Monoclinic Ti6MoWC2N2 from first principles

Ti6MoWC2N2 was built from Ti3WCN (Imm2; itself made from Ti2N by substitution) by replacing 50% of the W by Mo in an ordered pattern.

How was it computed?
The geometry is from PBE (420 eV cutoff) under symmetry constraints. Values from the machine-learned potential PET-MAD-S 1.6 and r2SCAN follow a separate relaxation.

Computing times, on virtual CPUs of a shared Intel Xeon (Granite Rapids) server
Method | k-points | One run
PBE | 6×6×5 | 2.5 min on 1 CPU
r2SCAN | 6×6×5 | 1.9 min on 1 CPU
PET-MAD-S 1.6 | n/a | under 1 s on 1 CPU
One run is the wall time to compute the 12-atom cell from scratch, at fixed geometry with those k-points, plus any analysis of its bands, orbitals and charges, which differs between methods.

The density of states is a broadened average over interpolated bands, and can be 20% or more from the value at the Fermi level itself. The formation energy's elemental references include diamond-cubic C.

Where are the atoms?
The crystal is monoclinic (C2). Its primitive cell in fractional coordinates:
a, b, c = 5.281, 5.281, 5.958 Å; α, β, γ = 89.03°, 90.97°, 68.61°
C 0.998 0.9978 0.0002
C 0.4978 0.498 0.4998
N 0.0044 0.5044 0.75
N 0.5024 0.0024 0.25
Ti 0.7593 0.759 0.9996
Ti 0.259 0.2593 0.5004
Ti 0.2347 0.7347 0.75
Ti 0.7332 0.2332 0.25
Ti 0.2355 0.2387 0.0004
Ti 0.7387 0.7355 0.4996
Mo 0.7691 0.2691 0.75
W 0.2679 0.7679 0.25

What is known of its stability?
At 0 K, PET-MAD-S 1.6 finds no imaginary vibration in a supercell of 48 atoms.

What does the calculation predict?
Method | Formation energy (eV/atom) | Volume per atom (Å³) | Bulk modulus (GPa) | Density of states within 0.4 eV of E_F (states/eV per atom)
PBE | −0.834 | 12.88 | n/a | 0.53
PET-MAD-S 1.6 | −0.967 | 12.60 | 200 | n/a
r2SCAN | −0.925 | 12.77 | n/a | 0.46

It has no band gap in PBE, and the states at the Fermi level are mainly Ti d.